Relaxed structures: WS2

Sheets with different numbers of (0001) layers were taken from layered WS2, stacked as in the bulk. Each sheet stands free in vacuum, and its atoms and in-plane lattice relaxed.

WS2 (R3m), relaxed in rev-vdW-DF2 (CP2K):
{"group": "R3m", "cell": {"a": 3.177, "c": 18.609}, "sites": [["S", "3a", 0, 0, 0.2493], ["S", "3a", 0, 0, 0.4188], ["W", "3a", 0, 0, 0.0007]]}

A sheet of WS2 (R3m), 1 layer, relaxed in LDA (ABINIT):
3
Lattice="3.1237 0 0 -1.5618 2.7052 0 0 0 16.1455" pbc="T T F"
S 0 1.803 6.513
W 1.562 0.902 8.073
S 0 1.803 9.632
